Crystal record: HgZnSn2As4 (I-4)

HgZnSn2As4 was derived from HgZnSn2Sb4 (I-4) by replacing Sb by As.

Our DFT code relaxed the cell in r2SCAN, with our DFT code's soft PAW datasets, plane waves to 500 eV, Gaussian smearing of 0.1 eV. A copy was also relaxed with PBEsol (our DFT code), the machine-learned potential PET-OMAD-S and the hybrid HSEsol (our DFT code).

Computing times, on virtual CPUs of a shared Intel Xeon server
Method | k-points | One run
r2SCAN (our DFT code) | 7×7×7 | 5.3 min on 1 CPU
PBEsol (our DFT code) | 7×7×7 | 3 min on 1 CPU
mBEEF (VASP) | 7×7×7 | not given
HSE06 (our DFT code) | 7×7×7 | 2.4 min on 12 CPUs
HSEsol (our DFT code) | 7×7×7 | 2.6 min on 12 CPUs
PET-OMAD-S | n/a | under 1 s on 1 CPU
One run is the wall time to compute the 8-atom cell from scratch, at fixed geometry with those k-points, plus any analysis of its bands, orbitals and charges, which differs between methods.

HSEsol is HSE06's screened hybrid on PBEsol in place of PBE.

The crystal is tetragonal, I-4 (No. 82), with a = 5.996 Å, c = 11.948 Å. Its sites are Zn 2d (1/2, 0, 1/4); Sn 2b (0, 0, 1/2), 2c (0, 1/2, 1/4); As 8g (0.260, 0.237, 0.3698); Hg 2a (0, 0, 0). Zn has 4 As at 2.48 Å; Sn has 4 As at 2.62 to 2.64 Å; Hg has 4 As at 2.64 Å.

At 0 K, r2SCAN finds no imaginary vibration at the zone centre.

Formation energy (eV/atom): r2SCAN gives −0.155, PBEsol gives −0.071, PET-OMAD-S gives −0.068
Volume per atom (Å³): r2SCAN gives 26.85, PBEsol gives 26.52, PET-OMAD-S gives 26.52, HSEsol gives 26.08
Bulk modulus (GPa): PET-OMAD-S gives 56
Highest TO phonon at Γ (cm⁻¹): r2SCAN gives 232, PBEsol gives 229, PET-OMAD-S gives 228

It has no band gap in r2SCAN. r2SCAN in our DFT code has no result, as its electronic state failed the program's own checks.